Relaxed structures: TmAl3B4O12

One point defect at a time was put into TmAl3B4O12: B vacancy (site 1 of 2); O vacancy (site 1 of 3); O vacancy (site 3 of 3). The perfect cell has 40 atoms. Its lattice was held, and the atoms relaxed.

TmAl3B4O12 (R32), spin-polarized, relaxed in PBEsol:
{"group": "R32", "cell": {"a": 9.288, "c": 7.211}, "sites": [["Al", "9d", 0, 0.4443, 0], ["B", "3b", 0, 0, 0.5], ["B", "9e", 0, 0.5566, 0.5], ["O", "9e", 0, 0.1489, 0.5], ["O", "9e", 0, 0.408, 0.5], ["O", "18f", 0.0332, 0.8169, 0.1872], ["Tm", "3a", 0, 0, 0]]}

TmAl3B4O12 (R32), spin-polarized, relaxed in r2SCAN:
{"group": "R32", "cell": {"a": 9.267, "c": 7.214}, "sites": [["Al", "9d", 0, 0.4442, 0], ["B", "3b", 0, 0, 0.5], ["B", "9e", 0, 0.5564, 0.5], ["O", "9e", 0, 0.1489, 0.5], ["O", "9e", 0, 0.4081, 0.5], ["O", "18f", 0.0329, 0.8168, 0.1873], ["Tm", "3a", 0, 0, 0]]}
